Relaxed structures: ZrBr4

In ZrBr4, a fraction x of the Zr atoms was replaced by Hf. Every composition used one cell of 10 atoms with 2 of these sites, and the atoms and the lattice relaxed.

HfZrBr8 (P2), relaxed in r2SCAN+D3(BJ) (VASP):
{"group": "P2", "cell": {"a": 6.542, "b": 7.79, "c": 6.687, "beta": 108.69}, "sites": [["Br", "2e", 0.2321, 0.6342, 0.2584], ["Br", "2e", 0.2477, 0.1127, 0.2314], ["Br", "2e", 0.2566, 0.8902, 0.7678], ["Br", "2e", 0.2682, 0.3639, 0.7471], ["Hf", "1c", 0.5, 0.1599, 0], ["Zr", "1a", 0, 0.8382, 0]]}

HfZrBr8 (P2), relaxed in rev-vdW-DF2 (Quantum ESPRESSO):
{"group": "P2", "cell": {"a": 6.534, "b": 7.811, "c": 6.679, "beta": 108.45}, "sites": [["Br", "2e", 0.2337, 0.6337, 0.2586], ["Br", "2e", 0.2457, 0.1126, 0.233], ["Br", "2e", 0.2574, 0.8896, 0.7662], ["Br", "2e", 0.2665, 0.3649, 0.7458], ["Hf", "1c", 0.5, 0.1608, 0], ["Zr", "1a", 0, 0.8377, 0]]}

HfBr4 (P2/c), relaxed in r2SCAN+D3(BJ) (VASP):
{"group": "P2/c", "cell": {"a": 6.674, "b": 7.778, "c": 6.517, "beta": 108.6}, "sites": [["Br", "4g", 0.2308, 0.1111, 0.9952], ["Br", "4g", 0.2546, 0.3633, 0.4805], ["Hf", "2e", 0, 0.1594, 0.25]]}

HfBr4 (P2/c), relaxed in rev-vdW-DF2 (Quantum ESPRESSO):
{"group": "P2/c", "cell": {"a": 6.672, "b": 7.809, "c": 6.519, "beta": 108.36}, "sites": [["Br", "4g", 0.2325, 0.1113, 0.9939], ["Br", "4g", 0.2555, 0.3643, 0.4822], ["Hf", "2e", 0, 0.1605, 0.25]]}
